Relaxed structures: Sr2CrN3

Hydrostatic pressure was applied to Sr2CrN3. The atoms and the lattice relaxed at each pressure.

Sr2CrN3 (P-1), relaxed in r2SCAN (VASP):
{"group": "P-1", "cell": {"a": 5.721, "b": 5.968, "c": 6.66, "alpha": 73.0, "beta": 68.05, "gamma": 64.46}, "sites": [["Cr", "2i", 0.3616, 0.5577, 0.1816], ["N", "2i", 0.1326, 0.8558, 0.2371], ["N", "2i", 0.3076, 0.4165, 0.9919], ["N", "2i", 0.3996, 0.3364, 0.4102], ["Sr", "2i", 0.0841, 0.685, 0.669], ["Sr", "2i", 0.3419, 0.0565, 0.8034]]}

Sr2CrN3 (P-1), relaxed in MS2 (VASP):
{"group": "P-1", "cell": {"a": 5.705, "b": 5.955, "c": 6.654, "alpha": 72.99, "beta": 68.12, "gamma": 64.5}, "sites": [["Cr", "2i", 0.3613, 0.558, 0.1816], ["N", "2i", 0.1321, 0.8567, 0.2375], ["N", "2i", 0.3069, 0.4164, 0.9921], ["N", "2i", 0.3991, 0.3362, 0.4109], ["Sr", "2i", 0.0847, 0.6843, 0.668], ["Sr", "2i", 0.3424, 0.0551, 0.8037]]}

Sr2CrN3 (P-1), at 3 GPa, relaxed in r2SCAN (VASP):
{"group": "P-1", "cell": {"a": 5.637, "b": 5.91, "c": 6.604, "alpha": 73.06, "beta": 68.31, "gamma": 64.7}, "sites": [["Cr", "2i", 0.3611, 0.5581, 0.1818], ["N", "2i", 0.1334, 0.8583, 0.237], ["N", "2i", 0.3045, 0.4177, 0.9912], ["N", "2i", 0.3977, 0.3349, 0.4117], ["Sr", "2i", 0.0826, 0.6859, 0.6683], ["Sr", "2i", 0.3431, 0.0568, 0.8033]]}

Sr2CrN3 (P-1), at 3 GPa, relaxed in PBEsol (VASP):
{"group": "P-1", "cell": {"a": 5.579, "b": 5.86, "c": 6.55, "alpha": 72.97, "beta": 68.33, "gamma": 64.73}, "sites": [["Cr", "2i", 0.36, 0.5585, 0.1824], ["N", "2i", 0.1306, 0.8581, 0.2385], ["N", "2i", 0.3054, 0.4153, 0.9921], ["N", "2i", 0.3983, 0.336, 0.4128], ["Sr", "2i", 0.0836, 0.6855, 0.6694], ["Sr", "2i", 0.3445, 0.0561, 0.8032]]}

Sr2CrN3 (P-1), at 3 GPa, relaxed in MS2 (VASP):
{"group": "P-1", "cell": {"a": 5.619, "b": 5.897, "c": 6.599, "alpha": 73.05, "beta": 68.39, "gamma": 64.75}, "sites": [["Cr", "2i", 0.3608, 0.5584, 0.1817], ["N", "2i", 0.1333, 0.8593, 0.2373], ["N", "2i", 0.3036, 0.4178, 0.9912], ["N", "2i", 0.397, 0.3347, 0.4123], ["Sr", "2i", 0.0832, 0.6853, 0.6671], ["Sr", "2i", 0.3435, 0.0556, 0.8037]]}

Sr2CrN3 (P-1), at 6 GPa, relaxed in r2SCAN (VASP):
{"group": "P-1", "cell": {"a": 5.565, "b": 5.861, "c": 6.556, "alpha": 73.08, "beta": 68.53, "gamma": 64.86}, "sites": [["Cr", "2i", 0.3606, 0.5584, 0.182], ["N", "2i", 0.1338, 0.8604, 0.2369], ["N", "2i", 0.302, 0.4184, 0.9906], ["N", "2i", 0.3964, 0.3336, 0.4131], ["Sr", "2i", 0.0817, 0.6866, 0.6675], ["Sr", "2i", 0.3441, 0.0568, 0.8035]]}

Sr2CrN3 (P-1), at 6 GPa, relaxed in PBEsol (VASP):
{"group": "P-1", "cell": {"a": 5.506, "b": 5.812, "c": 6.503, "alpha": 73.0, "beta": 68.56, "gamma": 64.91}, "sites": [["Cr", "2i", 0.3595, 0.5589, 0.1825], ["N", "2i", 0.1313, 0.8603, 0.2384], ["N", "2i", 0.3027, 0.4162, 0.9915], ["N", "2i", 0.3967, 0.3348, 0.414], ["Sr", "2i", 0.0826, 0.6862, 0.6685], ["Sr", "2i", 0.3456, 0.056, 0.8034]]}

Sr2CrN3 (P-1), at 6 GPa, relaxed in MS2 (VASP):
{"group": "P-1", "cell": {"a": 5.546, "b": 5.848, "c": 6.552, "alpha": 73.06, "beta": 68.6, "gamma": 64.91}, "sites": [["Cr", "2i", 0.3604, 0.5587, 0.1819], ["N", "2i", 0.1338, 0.8614, 0.2373], ["N", "2i", 0.3009, 0.4185, 0.9907], ["N", "2i", 0.3957, 0.3334, 0.4136], ["Sr", "2i", 0.0824, 0.6861, 0.6663], ["Sr", "2i", 0.3443, 0.0557, 0.804]]}

Sr2CrN3 (P-1), at 12 GPa, relaxed in r2SCAN (VASP):
{"group": "P-1", "cell": {"a": 5.445, "b": 5.78, "c": 6.475, "alpha": 73.05, "beta": 68.86, "gamma": 65.08}, "sites": [["Cr", "2i", 0.3597, 0.5588, 0.1823], ["N", "2i", 0.1339, 0.8637, 0.2368], ["N", "2i", 0.2981, 0.4191, 0.9899], ["N", "2i", 0.3947, 0.3313, 0.4154], ["Sr", "2i", 0.0806, 0.6878, 0.6659], ["Sr", "2i", 0.3459, 0.0562, 0.8041]]}

Sr2CrN3 (P-1), at 12 GPa, relaxed in PBEsol (VASP):
{"group": "P-1", "cell": {"a": 5.385, "b": 5.732, "c": 6.423, "alpha": 72.98, "beta": 68.93, "gamma": 65.15}, "sites": [["Cr", "2i", 0.3586, 0.5594, 0.1827], ["N", "2i", 0.1318, 0.8637, 0.2381], ["N", "2i", 0.2987, 0.4171, 0.9906], ["N", "2i", 0.3947, 0.3325, 0.4163], ["Sr", "2i", 0.0815, 0.6873, 0.6667], ["Sr", "2i", 0.3476, 0.0553, 0.804]]}

Sr2CrN3 (P-1), at 12 GPa, relaxed in MS2 (VASP):
{"group": "P-1", "cell": {"a": 5.427, "b": 5.766, "c": 6.471, "alpha": 73.03, "beta": 68.92, "gamma": 65.12}, "sites": [["Cr", "2i", 0.3595, 0.5591, 0.1821], ["N", "2i", 0.1337, 0.8648, 0.2371], ["N", "2i", 0.2971, 0.419, 0.9902], ["N", "2i", 0.3943, 0.331, 0.4159], ["Sr", "2i", 0.0814, 0.6871, 0.6648], ["Sr", "2i", 0.3461, 0.0552, 0.8045]]}
